Relaxed structures: Mg5PdAg4

The outermost plane of Ag on both faces of a (101) film of Mg5PdAg4 was replaced by Li, Cu or Au. The film has 40 atoms in its cell. They relaxed, at the in-plane lattice that an earlier step gave it.

A (101) film of Mg5PdAg4, about 13 Å thick ({510} on the underlying cubic axes), relaxed in PBEsol:
40
Lattice="16.7725 0 0 0 3.2366 0 0 0 25.1192" pbc="T T F"
Ag 1.716 1.618 6.615
Mg 9.268 0 6.684
Mg 12.803 0 7.103
Ag 4.777 1.618 7.203
Mg 16.319 0 7.548
Pd 7.651 1.618 7.97
Ag 10.872 1.618 8.35
Mg 2.829 0 8.482
Ag 14.345 1.618 8.806
Mg 5.905 0 9.176
Ag 0.75 1.618 9.643
Mg 8.915 0 9.725
Mg 12.346 0 10.233
Ag 3.939 1.618 10.499
Mg 15.531 0 10.849
Pd 7.093 1.618 11.017
Ag 10.377 1.618 11.537
Mg 1.956 0 11.653
Ag 13.663 1.618 12.239
Mg 5.31 0 12.325
Mg 8.34 0 12.794
Ag 16.759 1.618 12.88
Mg 11.694 0 13.467
Ag 3.273 1.618 13.582
Pd 6.557 1.618 14.102
Mg 14.891 0 14.27
Ag 9.712 1.618 14.62
Mg 1.304 0 14.886
Mg 4.735 0 15.394
Ag 12.9 1.618 15.476
Mg 7.745 0 15.944
Ag 16.078 1.618 16.314
Mg 10.821 0 16.638
Ag 2.778 1.618 16.769
Pd 5.999 1.618 17.149
Mg 14.104 0 17.571
Ag 8.873 1.618 17.916
Mg 0.847 0 18.016
Mg 4.382 0 18.435
Ag 11.934 1.618 18.505

A (101) film of Mg5PdAg4, about 13 Å thick ({510} on the underlying cubic axes), relaxed in r2SCAN:
40
Lattice="16.7725 0 0 0 3.2366 0 0 0 25.1192" pbc="T T F"
Ag 1.733 1.618 6.517
Mg 9.29 0 6.636
Mg 12.826 0 7.05
Ag 4.805 1.618 7.133
Mg 16.333 0 7.505
Pd 7.674 1.618 7.921
Ag 10.898 1.618 8.288
Mg 2.831 0 8.423
Ag 14.352 1.618 8.757
Mg 5.925 0 9.147
Ag 0.756 1.618 9.618
Mg 8.933 0 9.695
Mg 12.347 0 10.208
Ag 3.943 1.618 10.458
Mg 15.528 0 10.832
Pd 7.111 1.618 11.001
Ag 10.376 1.618 11.539
Mg 1.964 0 11.635
Ag 13.655 1.618 12.239
Mg 5.315 0 12.312
Mg 8.335 0 12.807
Ag 16.767 1.618 12.88
Mg 11.687 0 13.484
Ag 3.274 1.618 13.58
Pd 6.54 1.618 14.118
Mg 14.895 0 14.287
Ag 9.707 1.618 14.661
Mg 1.303 0 14.911
Mg 4.718 0 15.424
Ag 12.894 1.618 15.501
Mg 7.725 0 15.973
Ag 16.071 1.618 16.363
Mg 10.819 0 16.696
Ag 2.752 1.618 16.831
Pd 5.976 1.618 17.198
Mg 14.09 0 17.614
Ag 8.845 1.618 17.986
Mg 0.824 0 18.069
Mg 4.36 0 18.483
Ag 11.917 1.618 18.602

A (101) film of Mg5PdAg4, about 13 Å thick ({510} on the underlying cubic axes), with Li for the outermost Ag, relaxed in PBEsol:
40
Lattice="16.7725 0 0 0 3.2366 0 0 0 24.8669" pbc="T T F"
Li 2.036 1.618 5.998
Mg 9.27 0 6.567
Mg 12.814 0 6.985
Ag 4.79 1.618 7.081
Mg 16.31 0 7.456
Pd 7.673 1.618 7.875
Ag 10.88 1.618 8.226
Mg 2.801 0 8.298
Ag 14.33 1.618 8.705
Mg 5.911 0 9.06
Ag 0.77 1.618 9.465
Mg 8.936 0 9.625
Mg 12.341 0 10.122
Ag 3.919 1.618 10.338
Mg 15.549 0 10.723
Pd 7.106 1.618 10.9
Mg 1.938 0 11.501
Ag 10.387 1.618 11.45
Ag 13.67 1.618 12.103
Mg 5.304 0 12.178
Mg 8.346 0 12.689
Ag 16.752 1.618 12.764
Mg 11.712 0 13.366
Ag 3.263 1.618 13.417
Pd 6.544 1.618 13.967
Mg 14.874 0 14.144
Ag 9.731 1.618 14.529
Mg 1.31 0 14.745
Mg 4.714 0 15.242
Ag 12.881 1.618 15.402
Mg 7.739 0 15.807
Ag 16.093 1.618 16.162
Mg 10.849 0 16.569
Ag 2.77 1.618 16.641
Pd 5.978 1.618 16.992
Mg 14.112 0 17.411
Ag 8.86 1.618 17.786
Mg 0.836 0 17.882
Mg 4.381 0 18.3
Li 11.614 1.618 18.869

A (101) film of Mg5PdAg4, about 13 Å thick ({510} on the underlying cubic axes), with Li for the outermost Ag, relaxed in r2SCAN:
40
Lattice="16.7725 0 0 0 3.2366 0 0 0 24.8669" pbc="T T F"
Li 2.035 1.618 5.932
Mg 9.286 0 6.517
Mg 12.838 0 6.935
Ag 4.806 1.618 7.011
Mg 16.322 0 7.415
Pd 7.687 1.618 7.819
Ag 10.902 1.618 8.164
Mg 2.811 0 8.25
Ag 14.338 1.618 8.662
Mg 5.927 0 9.029
Ag 0.778 1.618 9.437
Mg 8.946 0 9.589
Mg 12.341 0 10.097
Ag 3.929 1.618 10.308
Mg 15.549 0 10.706
Pd 7.119 1.618 10.881
Ag 10.383 1.618 11.445
Mg 1.946 0 11.487
Ag 13.663 1.618 12.102
Mg 5.312 0 12.172
Mg 8.338 0 12.695
Ag 16.76 1.618 12.765
Mg 11.704 0 13.38
Ag 3.267 1.618 13.422
Pd 6.531 1.618 13.985
Mg 14.874 0 14.161
Ag 9.721 1.618 14.559
Mg 1.309 0 14.77
Mg 4.704 0 15.278
Ag 12.872 1.618 15.43
Mg 7.723 0 15.838
Ag 16.085 1.618 16.205
Mg 10.839 0 16.617
Ag 2.748 1.618 16.703
Pd 5.963 1.618 17.048
Mg 14.1 0 17.452
Mg 0.813 0 17.931
Ag 8.844 1.618 17.856
Mg 4.365 0 18.349
Li 11.616 1.618 18.935

A (101) film of Mg5PdAg4, about 13 Å thick ({510} on the underlying cubic axes), with Cu for the outermost Ag, relaxed in PBEsol:
40
Lattice="16.7725 0 0 0 3.2366 0 0 0 24.8669" pbc="T T F"
Mg 9.256 0 6.554
Cu 1.684 1.618 6.763
Mg 12.807 0 6.977
Ag 4.687 1.618 7.091
Mg 16.357 0 7.396
Pd 7.628 1.618 7.832
Ag 10.868 1.618 8.221
Mg 2.818 0 8.403
Ag 14.37 1.618 8.662
Mg 5.887 0 9.038
Ag 0.738 1.618 9.496
Mg 8.899 0 9.586
Mg 12.358 0 10.098
Ag 3.949 1.618 10.409
Mg 15.531 0 10.724
Pd 7.079 1.618 10.881
Ag 10.378 1.618 11.392
Mg 1.949 0 11.534
Ag 13.666 1.618 12.113
Mg 5.314 0 12.219
Mg 8.336 0 12.648
Ag 16.756 1.618 12.754
Mg 11.701 0 13.332
Ag 3.272 1.618 13.474
Pd 6.571 1.618 13.986
Mg 14.892 0 14.143
Ag 9.701 1.618 14.458
Mg 1.292 0 14.769
Mg 4.751 0 15.281
Ag 12.912 1.618 15.371
Mg 7.763 0 15.829
Ag 16.053 1.618 16.205
Mg 10.832 0 16.464
Ag 2.782 1.618 16.646
Pd 6.023 1.618 17.035
Mg 14.066 0 17.471
Ag 8.964 1.618 17.775
Mg 0.844 0 17.89
Cu 11.966 1.618 18.104
Mg 4.394 0 18.313

A (101) film of Mg5PdAg4, about 13 Å thick ({510} on the underlying cubic axes), with Cu for the outermost Ag, relaxed in r2SCAN:
40
Lattice="16.7725 0 0 0 3.2366 0 0 0 24.8669" pbc="T T F"
Mg 9.273 0 6.502
Cu 1.729 1.618 6.675
Mg 12.842 0 6.924
Ag 4.7 1.618 7.02
Mg 16.404 0 7.35
Pd 7.647 1.618 7.779
Ag 10.895 1.618 8.151
Mg 2.817 0 8.355
Ag 14.4 1.618 8.608
Mg 5.905 0 9.005
Mg 8.915 0 9.55
Ag 0.748 1.618 9.488
Mg 12.365 0 10.065
Ag 3.954 1.618 10.372
Mg 15.529 0 10.711
Pd 7.095 1.618 10.862
Ag 10.379 1.618 11.381
Mg 1.962 0 11.529
Ag 13.656 1.618 12.109
Mg 5.319 0 12.211
Mg 8.332 0 12.656
Ag 16.766 1.618 12.758
Mg 11.688 0 13.338
Ag 3.271 1.618 13.486
Pd 6.555 1.618 14.005
Mg 14.894 0 14.156
Ag 9.696 1.618 14.495
Mg 1.286 0 14.802
Mg 4.735 0 15.317
Ag 12.903 1.618 15.379
Mg 7.745 0 15.862
Ag 16.023 1.618 16.258
Mg 10.833 0 16.512
Ag 2.755 1.618 16.716
Pd 6.003 1.618 17.088
Mg 14.019 0 17.517
Ag 8.951 1.618 17.847
Mg 0.808 0 17.943
Cu 11.921 1.618 18.192
Mg 4.377 0 18.365

A (101) film of Mg5PdAg4, about 13 Å thick ({510} on the underlying cubic axes), with Au for the outermost Ag, relaxed in PBEsol:
40
Lattice="16.7725 0 0 0 3.2366 0 0 0 24.8669" pbc="T T F"
Mg 9.27 0 6.556
Au 1.662 1.618 6.578
Mg 12.808 0 6.978
Ag 4.784 1.618 7.074
Mg 16.363 0 7.401
Pd 7.645 1.618 7.837
Ag 10.871 1.618 8.221
Mg 2.816 0 8.341
Ag 14.374 1.618 8.655
Mg 5.9 0 9.047
Mg 8.908 0 9.591
Ag 0.742 1.618 9.578
Mg 12.356 0 10.096
Ag 3.934 1.618 10.363
Mg 15.514 0 10.725
Pd 7.087 1.618 10.889
Ag 10.374 1.618 11.388
Mg 1.976 0 11.547
Ag 13.657 1.618 12.124
Mg 5.306 0 12.201
Mg 8.344 0 12.666
Ag 16.766 1.618 12.743
Mg 11.675 0 13.32
Ag 3.276 1.618 13.479
Pd 6.563 1.618 13.978
Mg 14.909 0 14.141
Ag 9.716 1.618 14.504
Mg 1.294 0 14.771
Mg 4.742 0 15.276
Ag 12.908 1.618 15.289
Mg 7.75 0 15.82
Ag 16.049 1.618 16.212
Mg 10.834 0 16.526
Ag 2.779 1.618 16.646
Pd 6.005 1.618 17.03
Mg 14.059 0 17.466
Ag 8.866 1.618 17.792
Mg 0.842 0 17.889
Mg 4.38 0 18.311
Au 11.988 1.618 18.288

A (101) film of Mg5PdAg4, about 13 Å thick ({510} on the underlying cubic axes), with Au for the outermost Ag, relaxed in r2SCAN:
40
Lattice="16.7725 0 0 0 3.2366 0 0 0 24.8669" pbc="T T F"
Mg 9.293 0 6.507
Au 1.651 1.618 6.502
Mg 12.836 0 6.926
Ag 4.833 1.618 7.002
Mg 16.366 0 7.359
Pd 7.675 1.618 7.79
Ag 10.9 1.618 8.158
Mg 2.826 0 8.266
Ag 14.378 1.618 8.615
Mg 5.924 0 9.02
Mg 8.93 0 9.562
Ag 0.752 1.618 9.552
Mg 12.354 0 10.072
Ag 3.936 1.618 10.315
Mg 15.514 0 10.711
Pd 7.109 1.618 10.874
Ag 10.372 1.618 11.394
Mg 1.984 0 11.528
Ag 13.647 1.618 12.121
Mg 5.311 0 12.184
Mg 8.339 0 12.683
Ag 0.003 1.618 12.746
Mg 11.666 0 13.339
Ag 3.278 1.618 13.473
Pd 6.541 1.618 13.993
Mg 14.908 0 14.155
Ag 9.714 1.618 14.552
Mg 1.296 0 14.795
Mg 4.72 0 15.305
Ag 12.898 1.618 15.315
Mg 7.726 0 15.847
Ag 16.044 1.618 16.252
Mg 10.824 0 16.601
Ag 2.75 1.618 16.709
Pd 5.975 1.618 17.077
Mg 14.057 0 17.508
Mg 0.814 0 17.941
Ag 8.817 1.618 17.865
Mg 4.357 0 18.36
Au 11.999 1.618 18.365
